Relaxed structures: CuNiO2

In CuNiO2, a fraction x of the Cu atoms was replaced by Ag. Every composition used one cell of 12 atoms with 3 of these sites, and the atoms and the lattice relaxed.

CuNiO2 (C2/m), spin-polarized, relaxed in PBEsol:
{"group": "C2/m", "cell": {"a": 5.278, "b": 2.812, "c": 5.471, "beta": 113.84}, "sites": [["Cu", "2a", 0, 0, 0], ["Ni", "2c", 0, 0, 0.5], ["O", "4i", 0.0986, 0.5, 0.2811]]}

Cu2AgNi3O6 (C2/m), spin-polarized, relaxed in PBEsol:
{"group": "C2/m", "cell": {"a": 5.136, "b": 8.576, "c": 5.624, "beta": 110.7}, "sites": [["Ag", "2a", 0, 0, 0], ["Cu", "4g", 0, 0.3341, 0], ["Ni", "2c", 0, 0, 0.5], ["Ni", "4h", 0, 0.3349, 0.5], ["O", "4i", 0.094, 0.5, 0.2886], ["O", "8j", 0.1103, 0.1784, 0.3046]]}

Cu2AgNi3O6 (C2/m), spin-polarized, relaxed in r2SCAN (doubtful):
{"group": "C2/m", "cell": {"a": 5.369, "b": 8.699, "c": 5.642, "beta": 115.16}, "sites": [["Ag", "2a", 0, 0, 0], ["Cu", "4g", 0, 0.3361, 0], ["Ni", "2c", 0, 0, 0.5], ["Ni", "4h", 0, 0.3346, 0.5], ["O", "4i", 0.0882, 0.5, 0.2717], ["O", "8j", 0.0866, 0.179, 0.2851]]}

CuAg2Ni3O6 (C2/m), spin-polarized, relaxed in PBEsol:
{"group": "C2/m", "cell": {"a": 5.041, "b": 8.56, "c": 5.923, "beta": 108.67}, "sites": [["Ag", "4g", 0, 0.1651, 0], ["Cu", "2b", 0, 0.5, 0], ["Ni", "2d", 0, 0.5, 0.5], ["Ni", "4h", 0, 0.1679, 0.5], ["O", "4i", 0.1162, 0, 0.3275], ["O", "8j", 0.1026, 0.3426, 0.3128]]}

CuAg2Ni3O6 (C2/m), spin-polarized, relaxed in r2SCAN (doubtful):
{"group": "C2/m", "cell": {"a": 5.156, "b": 8.799, "c": 5.762, "beta": 109.32}, "sites": [["Ag", "4g", 0, 0.1641, 0], ["Cu", "2b", 0, 0.5, 0], ["Ni", "2d", 0, 0.5, 0.5], ["Ni", "4h", 0, 0.1676, 0.5], ["O", "4i", 0.1247, 0, 0.325], ["O", "8j", 0.0856, 0.3507, 0.2966]]}

AgNiO2 (C2/m), relaxed in PBEsol (doubtful):
{"group": "C2/m", "cell": {"a": 4.982, "b": 2.836, "c": 6.304, "beta": 108.02}, "sites": [["Ag", "2a", 0, 0, 0], ["Ni", "2c", 0, 0, 0.5], ["O", "4i", 0.1075, 0.5, 0.3348]]}

AgNiO2 (C2/m), relaxed in r2SCAN:
{"group": "C2/m", "cell": {"a": 4.987, "b": 2.865, "c": 6.397, "beta": 110.81}, "sites": [["Ag", "2a", 0, 0, 0], ["Ni", "2c", 0, 0, 0.5], ["O", "4i", 0.0962, 0.5, 0.3336]]}

AgNiO2 (C2/m), relaxed in HSE06:
{"group": "C2/m", "cell": {"a": 4.92, "b": 2.964, "c": 6.296, "beta": 111.98}, "sites": [["Ag", "2a", 0, 0, 0], ["Ni", "2c", 0, 0, 0.5], ["O", "4i", 0.0993, 0.5, 0.3309]]}
